Relaxed structures: GaAlSb2

One point defect at a time was put into GaAlSb2: Ga vacancy; Al-on-Ga antisite; Sb vacancy (next to 1 Al and 3 Ga). The perfect cell has 28 atoms. Its lattice was held, and the atoms relaxed.

A neutral Ga vacancy in GaAlSb2 (R3m), 28-atom cell, relaxed in PBE (VASP):
{"group": "R3", "cell": {"a": 11.648, "c": 21.545}, "sites": [["Al", "3a", 0, 0, 0.4284], ["Al", "9b", 0.046, 0.8156, 0.094], ["Al", "9b", 0.1445, 0.4304, 0.4301], ["Ga", "9b", 0.0565, 0.8101, 0.5945], ["Ga", "9b", 0.1409, 0.4206, 0.9289], ["Sb", "3a", 0, 0, 0.0423], ["Sb", "3a", 0, 0, 0.5539], ["Sb", "9b", 0.0484, 0.8088, 0.7202], ["Sb", "9b", 0.0515, 0.8113, 0.2204], ["Sb", "9b", 0.1417, 0.427, 0.0544], ["Sb", "9b", 0.1634, 0.4562, 0.5564]]}

A neutral Al-on-Ga antisite in GaAlSb2 (R3m), 28-atom cell, relaxed in PBE (VASP):
{"group": "R3", "cell": {"a": 11.648, "c": 21.545}, "sites": [["Al", "3a", 0, 0, 0.4283], ["Al", "3a", 0, 0, 0.9288], ["Al", "9b", 0.0476, 0.8094, 0.0951], ["Al", "9b", 0.1427, 0.4283, 0.4284], ["Ga", "9b", 0.0475, 0.8097, 0.5954], ["Ga", "9b", 0.1429, 0.4288, 0.9286], ["Sb", "3a", 0, 0, 0.0538], ["Sb", "3a", 0, 0, 0.5536], ["Sb", "9b", 0.0476, 0.8094, 0.2203], ["Sb", "9b", 0.0476, 0.8096, 0.7203], ["Sb", "9b", 0.1426, 0.4282, 0.5536], ["Sb", "9b", 0.1429, 0.4286, 0.0535]]}

A neutral Sb vacancy (next to 1 Al and 3 Ga) in GaAlSb2 (R3m), 28-atom cell, relaxed in PBE (VASP):
27
Lattice="6.6038 -1.2709 -7.1816 -4.4025 -5.0836 -7.1816 -2.2013 6.3545 -7.1816" pbc="T T T"
Sb 2.198 -1.219 -15.322
Sb 0.023 2.508 -15.341
Sb -2.155 -1.24 -15.154
Al 0.078 -2.503 -14.288
Al -2.137 1.325 -14.284
Al 2.176 1.278 -14.33
Sb 0.166 -2.658 -11.601
Sb -2.292 1.216 -11.599
Sb 2.23 1.211 -11.638
Ga 2.341 -4.424 -10.914
Ga -4.897 0.416 -10.887
Ga -2.196 -3.67 -10.801
Ga -0.022 -0.071 -10.757
Ga 4.487 -0.028 -10.77
Ga -2.192 3.802 -10.831
Ga 1.912 3.655 -10.606
Sb -2.123 -3.745 -8.064
Sb 0.028 0.012 -8.062
Sb -2.182 3.766 -8.079
Sb 4.39 0.036 -8.045
Al 2.212 -1.329 -7.209
Al -2.211 -1.193 -7.158
Al 0.025 2.536 -7.109
Sb -2.26 -1.316 -4.465
Sb 2.19 -1.176 -4.498
Sb -0.04 2.738 -4.419
Al 0.048 0.012 -0.36
